Crystal record: LaYLiAl (P4mm)

LaYLiAl was built from LaYAgAl (P4mm) by replacing Ag by Li.

We optimised the atoms and lattice with plane-wave r2SCAN in VASP, keeping the symmetry. We then ran the hybrid HSE06 (VASP) on the result. For comparison we relaxed it with PBEsol (VASP) and the machine-learned potential PET-OMat-S.

Computing times, on virtual CPUs of a shared Intel Xeon server
Method | k-points | One run
r2SCAN (VASP) | 11×11×5 | 4 min on 1 CPU
PBEsol (VASP) | 11×11×5 | 1.7 min on 1 CPU
SCAN (VASP) | 11×11×5 | 5.3 min on 1 CPU
r2SCAN-L (VASP) | 11×11×5 | 5.5 min on 6 CPUs
HSE06 (VASP) | 10×10×4 | 6.4 min on 16 CPUs
PET-OMat-S | n/a | under 1 s on 1 CPU
One run is the wall time to compute the 4-atom cell from scratch, at fixed geometry with those k-points, plus any analysis of its bands, orbitals and charges, which differs between methods. HSE06 (VASP) takes its exact exchange from every second k-point along each axis.

The Fermi velocity is from interpolated bands, which at times puts it 10 to 20% too low. HSE06 tends to make a metal's bands too wide and its moments too large, so a GGA is often nearer to measurement. The density of states is a broadened average over interpolated bands, and can be 20% or more from the value at the Fermi level itself.

The crystal is tetragonal (P4mm). Its primitive cell in POSCAR format:
LaYLiAl
1.0
3.6682 0 0
0 3.6682 0
0 0 7.9505
Al Y Li La
1 1 1 1
Direct
0.5 0.5 0.2591
0 0 0.476
0.5 0.5 0.7189
0 0 0.0101

Property | r2SCAN | HSE06 | PBEsol | PET-OMat-S
Formation energy (eV/atom) | −0.210 | n/a | −0.170 | −0.182
Volume per atom (Å³) | 26.75 | n/a | 25.46 | 26.51
Bulk modulus (GPa) | n/a | n/a | n/a | 38
Density of states at E_F (states/eV per atom) | 0.60 | 0.40 | 0.68 | n/a
Mean Fermi velocity (10⁵ m/s) | 2.8 | 3.7 | 2.8 | n/a

It has no band gap in r2SCAN, and the states at the Fermi level are mainly Y d and La d. It has none in HSE06 either.

At 0 K, PET-OMat-S finds no imaginary vibration in a supercell of 16 atoms.